Relaxed structures: BaO

In BaO, every O atom was replaced by S or Se. Each began in the structure of BaO, and the atoms and the lattice relaxed within its symmetry.

BaO (P63mc), relaxed in r2SCAN (VASP):
{"group": "P6_3mc", "cell": {"a": 4.468, "c": 11.268}, "sites": [["Ba", "2a", 0, 0, 0.4806], ["Ba", "2b", "1/3", "2/3", 0.2304], ["O", "2a", 0, 0, 0.2277], ["O", "2b", "1/3", "2/3", 0.005]]}

BaO (P63mc), relaxed in PBEsol (VASP):
{"group": "P6_3mc", "cell": {"a": 4.419, "c": 11.175}, "sites": [["Ba", "2a", 0, 0, 0.4804], ["Ba", "2b", "1/3", "2/3", 0.2304], ["O", "2a", 0, 0, 0.2262], ["O", "2b", "1/3", "2/3", 0.0067]]}

BaO (P63mc), relaxed in PBEsol+D3(BJ) (GPAW):
{"group": "P6_3mc", "cell": {"a": 4.419, "c": 11.039}, "sites": [["Ba", "2a", 0, 0, 0.4802], ["Ba", "2b", "1/3", "2/3", 0.2326], ["O", "2a", 0, 0, 0.2262], ["O", "2b", "1/3", "2/3", 0.0045]]}

BaO (P63mc), relaxed in SG4 (VASP):
{"group": "P6_3mc", "cell": {"a": 4.42, "c": 11.206}, "sites": [["Ba", "2a", 0, 0, 0.4802], ["Ba", "2b", "1/3", "2/3", 0.2295], ["O", "2a", 0, 0, 0.2273], ["O", "2b", "1/3", "2/3", 0.0066]]}

BaO (P63mc), relaxed in optB88-vdW (SIESTA):
{"group": "P6_3mc", "cell": {"a": 4.482, "c": 11.266}, "sites": [["Ba", "2a", 0, 0, 0.4808], ["Ba", "2b", "1/3", "2/3", 0.2311], ["O", "2a", 0, 0, 0.2287], ["O", "2b", "1/3", "2/3", 0.0029]]}

BaS (P63mc), unstable to distortion according to a learned potential, relaxed in r2SCAN (VASP):
{"group": "P6_3mc", "cell": {"a": 5.32, "c": 12.675}, "sites": [["Ba", "2a", 0, 0, 0.4852], ["Ba", "2b", "1/3", "2/3", 0.2348], ["S", "2a", 0, 0, 0.2339], ["S", "2b", "1/3", "2/3", 0.9897]]}

BaS (P63mc), unstable to distortion according to a learned potential, relaxed in PBEsol (VASP):
{"group": "P6_3mc", "cell": {"a": 5.249, "c": 12.491}, "sites": [["Ba", "2a", 0, 0, 0.4846], ["Ba", "2b", "1/3", "2/3", 0.235], ["S", "2a", 0, 0, 0.2335], ["S", "2b", "1/3", "2/3", 0.9905]]}

BaS (P63mc), unstable to distortion according to a learned potential, relaxed in PBEsol+D3(BJ) (GPAW):
{"group": "P6_3mc", "cell": {"a": 5.211, "c": 12.299}, "sites": [["Ba", "2a", 0, 0, 0.485], ["Ba", "2b", "1/3", "2/3", 0.2388], ["S", "2a", 0, 0, 0.233], ["S", "2b", "1/3", "2/3", 0.9869]]}

BaSe (P63mc), unstable to distortion according to a learned potential, relaxed in r2SCAN (VASP):
{"group": "P6_3mc", "cell": {"a": 5.526, "c": 13.08}, "sites": [["Ba", "2a", 0, 0, 0.4862], ["Ba", "2b", "1/3", "2/3", 0.2353], ["Se", "2a", 0, 0, 0.2348], ["Se", "2b", "1/3", "2/3", 0.9872]]}

BaSe (P63mc), unstable to distortion according to a learned potential, relaxed in PBEsol (VASP):
{"group": "P6_3mc", "cell": {"a": 5.455, "c": 12.868}, "sites": [["Ba", "2a", 0, 0, 0.4858], ["Ba", "2b", "1/3", "2/3", 0.2361], ["Se", "2a", 0, 0, 0.2345], ["Se", "2b", "1/3", "2/3", 0.9873]]}

BaSe (P63mc), unstable to distortion according to a learned potential, relaxed in PBEsol+D3(BJ) (GPAW):
{"group": "P6_3mc", "cell": {"a": 5.404, "c": 12.653}, "sites": [["Ba", "2a", 0, 0, 0.4861], ["Ba", "2b", "1/3", "2/3", 0.2402], ["Se", "2a", 0, 0, 0.234], ["Se", "2b", "1/3", "2/3", 0.9833]]}

BaSe (P63mc), unstable to distortion according to a learned potential, relaxed in SG4 (VASP):
{"group": "P6_3mc", "cell": {"a": 5.457, "c": 12.871}, "sites": [["Ba", "2a", 0, 0, 0.486], ["Ba", "2b", "1/3", "2/3", 0.2358], ["Se", "2a", 0, 0, 0.2344], ["Se", "2b", "1/3", "2/3", 0.9875]]}

BaSe (P63mc), unstable to distortion according to a learned potential, relaxed in optB88-vdW (SIESTA):
{"group": "P6_3mc", "cell": {"a": 5.51, "c": 12.986}, "sites": [["Ba", "2a", 0, 0, 0.4865], ["Ba", "2b", "1/3", "2/3", 0.2378], ["Se", "2a", 0, 0, 0.2348], ["Se", "2b", "1/3", "2/3", 0.9846]]}
